Relaxed structures: La2ScAlO6

In La2ScAlO6, every O atom was replaced by S or Se. Each began in the structure of La2ScAlO6, and the atoms and the lattice relaxed within its symmetry.

La2ScAlS6 (P4/mmm), unstable to distortion according to a learned potential, relaxed in PBEsol (VASP):
{"group": "P4/mmm", "cell": {"a": 4.746, "c": 9.346}, "sites": [["Al", "1a", 0, 0, 0], ["La", "2h", 0.5, 0.5, 0.2446], ["S", "2e", 0, 0.5, 0.5], ["S", "2f", 0, 0.5, 0], ["S", "2g", 0, 0, 0.24], ["Sc", "1b", 0, 0, 0.5]]}

La2ScAlSe6 (P4/mmm), unstable to distortion according to a learned potential, relaxed in PBEsol (VASP):
{"group": "P4/mmm", "cell": {"a": 4.986, "c": 9.833}, "sites": [["Al", "1a", 0, 0, 0], ["La", "2h", 0.5, 0.5, 0.2452], ["Sc", "1b", 0, 0, 0.5], ["Se", "2e", 0, 0.5, 0.5], ["Se", "2f", 0, 0.5, 0], ["Se", "2g", 0, 0, 0.2411]]}
